Computed properties of Ge2InSbS5 (R3m)

This crystal was derived from Ge2BiSbTe5 (R3m; itself made from Ge2Bi2Te5 by substitution) by replacing Bi by In, then replacing Te by S.

We optimised the atoms and lattice with plane-wave r2SCAN+rVV10 in VASP, keeping the symmetry.

Computing times, on virtual CPUs of a shared Intel Xeon server
Method | k-points | One run
r2SCAN+rVV10 (VASP) | 7×7×7 | 5.5 min on 8 CPUs
revTPSS (VASP) | 7×7×7 | 12 min on 2 CPUs
One run is the wall time to compute the 9-atom cell from scratch, at fixed geometry with those k-points, plus any analysis of its bands, orbitals and charges, which differs between methods.

The formation energy's elemental references include the S8 molecule.

data_Ge2InSbS5
_symmetry_space_group_name_H-M 'R3m'
_symmetry_Int_Tables_number 160
_cell_length_a 3.778
_cell_length_b 3.778
_cell_length_c 49.173
_cell_angle_alpha 90
_cell_angle_beta 90
_cell_angle_gamma 120
loop_
_atom_site_label
_atom_site_fract_x
_atom_site_fract_y
_atom_site_fract_z
Ge1 0 0 0.0871
Ge2 0 0 0.4919
Sb1 0 0 0.3081
S1 0 0 0.6023
S2 0 0 0.8002
S3 0 0 0.2086
S4 0 0 0.0041
S5 0 0 0.396
In1 0 0 0.9018

In has 6 S at 2.54 to 2.74 Å; Ge has 3 S at 2.49 to 2.51 Å; Sb has 6 S at 2.62 to 2.91 Å.

Property | r2SCAN+rVV10
Formation energy (eV/atom) | −0.395
Volume per atom (Å³) | 22.52

It has no band gap in r2SCAN+rVV10. Local-orbital LDA in the program CP2K disagrees on the volume per atom, giving 20.90 Å³.